Computed properties of Be2Zn3CdS4Te2 (P1)

This crystal was derived from MgZn2Se2Te (Cm; itself made from ZnSe by substitution) by replacing 25% of the Zn by Cd in an ordered pattern, then replacing Mg by Be, then replacing Se by S.

How was it computed?
We optimised the atoms and lattice with plane-wave r2SCAN. For comparison we relaxed it with the hybrid HSE06 and PBEsol.

Computing times, on virtual CPUs of a shared AMD EPYC server
Method | k-points | One run
r2SCAN | 5×5×4 | 2.8 min on 1 CPU
PBEsol | 5×5×4 | 1.8 min on 1 CPU
r2SCAN+SOC | 5×5×4 | 3.7 min on 4 CPUs
DD-PBE0+SOC | 3×3×2 | 3.4 min on 4 CPUs
HSE06 | 3×3×3 | 71 s on 2 CPUs
One run is the wall time to compute the 12-atom cell from scratch, at fixed geometry with those k-points, plus any analysis of its bands, orbitals and charges, which differs between methods. One run of DD-PBE0+SOC leaves out the run for its permittivity. Semilocal runs correct the energies, forces and stresses of HSE06 for a coarse k-mesh, and a single run's time leaves them out.

Spin-orbit coupling is left out of the properties listed below, though the crystal holds Te. The formation energy's elemental references include the S8 molecule. The HSE06 k-mesh is coarse, which can put its gap about 0.05 eV off.

What does the calculation predict?
Property | r2SCAN | HSE06 | PBEsol
Band gap (eV) | 1.99 | 2.37 | 1.46
Formation energy (eV/atom) | −0.793 | −0.781 | −0.647
Volume per atom (Å³) | 21.26 | 21.37 | 20.74
Mean static permittivity | 9.7 | n/a | 10.1
Bulk modulus (GPa) | n/a | 65 | n/a
Harmonic-mean electron mass (m_e) | 0.206 | 0.204 | n/a

In r2SCAN the gap is nearly direct in this ordered cell; the valence edge is mainly Te p.

What is known of its stability?
At 0 K, r2SCAN finds no imaginary vibration at the zone centre.

Where are the atoms?
The crystal is triclinic (P1). Its primitive cell in extended XYZ format, in Å:
12
Lattice="6.5604 -1.9565 -0.0373 4.1447 1.9536 4.9529 -2.4127 -3.9061 4.9885" pbc="T T T"
Be -2.203 -3.926 4.983
Be 4.319 -1.929 4.941
Cd 4.575 -3.908 8.085
Zn 0.417 -1.96 3.128
Zn 3.471 0.003 1.852
Zn 7.66 -1.958 6.819
S 4.594 0.007 3.896
S 4.743 -3.918 3.884
S 1.141 -0.109 1.855
S 5.289 -1.849 6.792
Te 1.868 -1.961 5.334
Te 8.527 0.009 5.397